Relaxed structures: Hf2N2Se

In Hf2N2Se, every N atom was replaced by P or As. Each began in the structure of Hf2N2Se, and the atoms and the lattice relaxed within its symmetry.

Hf2N2Se (P-3m1), relaxed in AM05 (SIESTA):
{"group": "P-3m1", "cell": {"a": 3.593, "c": 6.568}, "sites": [["Hf", "2d", "1/3", "2/3", 0.3043], ["N", "2d", "1/3", "2/3", 0.632], ["Se", "1a", 0, 0, 0]]}

Hf2P2Se (P-3m1), unstable to distortion according to a learned potential, relaxed in PBEsol (GPAW):
{"group": "P-3m1", "cell": {"a": 3.919, "c": 7.387}, "sites": [["Hf", "2d", "1/3", "2/3", 0.2443], ["P", "2d", "1/3", "2/3", 0.6016], ["Se", "1a", 0, 0, 0]]}

Hf2P2Se (P-3m1), unstable to distortion according to a learned potential, relaxed in AM05 (SIESTA):
{"group": "P-3m1", "cell": {"a": 3.91, "c": 7.419}, "sites": [["Hf", "2d", "1/3", "2/3", 0.2467], ["P", "2d", "1/3", "2/3", 0.6011], ["Se", "1a", 0, 0, 0]]}

Hf2As2Se (P-3m1), unstable to distortion according to a learned potential, relaxed in PBEsol (GPAW):
{"group": "P-3m1", "cell": {"a": 4.095, "c": 7.355}, "sites": [["As", "2d", "1/3", "2/3", 0.6139], ["Hf", "2d", "1/3", "2/3", 0.2331], ["Se", "1a", 0, 0, 0]]}

Hf2As2Se (P-3m1), unstable to distortion according to a learned potential, relaxed in AM05 (SIESTA):
{"group": "P-3m1", "cell": {"a": 4.14, "c": 7.349}, "sites": [["As", "2d", "1/3", "2/3", 0.6195], ["Hf", "2d", "1/3", "2/3", 0.2396], ["Se", "1a", 0, 0, 0]]}
